Relaxed structures: Cr4SbSe8

In Cr4SbSe8, one Se atom in 16 (3-fold site) was replaced by S, Cl or Te. All runs used one cell of 26 atoms, in which the atoms and the lattice relaxed.

Cr4SbSe8 (R-3m), spin-polarized, relaxed in PBEsol:
{"group": "R-3m", "cell": {"a": 7.146, "c": 19.782}, "sites": [["Cr", "3a", 0, 0, 0], ["Cr", "9e", 0, 0.5, 0], ["Sb", "3b", 0, 0, 0.5], ["Se", "6c", 0, 0, 0.2622], ["Se", "18h", 0.001, 0.5005, 0.2621]]}

S substituting for Se (3-fold site) in Cr4SbSe8 (R-3m), 1 in 16, spin-polarized, relaxed in PBEsol:
{"group": "R3m", "cell": {"a": 7.124, "c": 39.692}, "sites": [["Cr", "3a", 0, 0, 0.0005], ["Cr", "3a", 0, 0, 0.5006], ["Cr", "9b", 0.007, 0.5035, 0.0003], ["Cr", "9b", 0.0079, 0.5039, 0.5003], ["S", "3a", 0, 0, 0.8644], ["Sb", "3a", 0, 0, 0.2497], ["Sb", "3a", 0, 0, 0.7504], ["Se", "3a", 0, 0, 0.1321], ["Se", "3a", 0, 0, 0.3706], ["Se", "3a", 0, 0, 0.6329], ["Se", "9b", 0.0013, 0.5007, 0.3688], ["Se", "9b", 0.0016, 0.5008, 0.1305], ["Se", "9b", 0.002, 0.501, 0.8687], ["Se", "9b", 0.1669, 0.3338, 0.9643]]}

Cl substituting for Se (3-fold site) in Cr4SbSe8 (R-3m), 1 in 16, spin-polarized, relaxed in PBEsol:
{"group": "R3m", "cell": {"a": 7.185, "c": 39.36}, "sites": [["Cl", "3a", 0, 0, 0.1329], ["Cr", "3a", 0, 0, 0.0001], ["Cr", "3a", 0, 0, 0.4997], ["Cr", "9b", 0.0034, 0.5017, 0.5004], ["Cr", "9b", 0.0062, 0.5031, 0], ["Sb", "3a", 0, 0, 0.2495], ["Sb", "3a", 0, 0, 0.7502], ["Se", "3a", 0, 0, 0.3701], ["Se", "3a", 0, 0, 0.6325], ["Se", "3a", 0, 0, 0.8676], ["Se", "9b", 0.0009, 0.5005, 0.8688], ["Se", "9b", 0.0017, 0.5009, 0.3684], ["Se", "9b", 0.1672, 0.3344, 0.964], ["Se", "9b", 0.1677, 0.3353, 0.4642]]}

Te substituting for Se (3-fold site) in Cr4SbSe8 (R-3m), 1 in 16, spin-polarized, relaxed in PBEsol:
{"group": "R3m", "cell": {"a": 7.171, "c": 39.451}, "sites": [["Cr", "3a", 0, 0, 0.0001], ["Cr", "3a", 0, 0, 0.5007], ["Cr", "9b", 0.005, 0.5025, 0], ["Cr", "9b", 0.0179, 0.5089, 0.5011], ["Sb", "3a", 0, 0, 0.2504], ["Sb", "3a", 0, 0, 0.749], ["Se", "3a", 0, 0, 0.3699], ["Se", "3a", 0, 0, 0.6323], ["Se", "3a", 0, 0, 0.8723], ["Se", "9b", 0.0011, 0.5005, 0.3687], ["Se", "9b", 0.0043, 0.5022, 0.8681], ["Se", "9b", 0.1667, 0.3334, 0.4642], ["Se", "9b", 0.167, 0.334, 0.9641], ["Te", "3a", 0, 0, 0.1266]]}
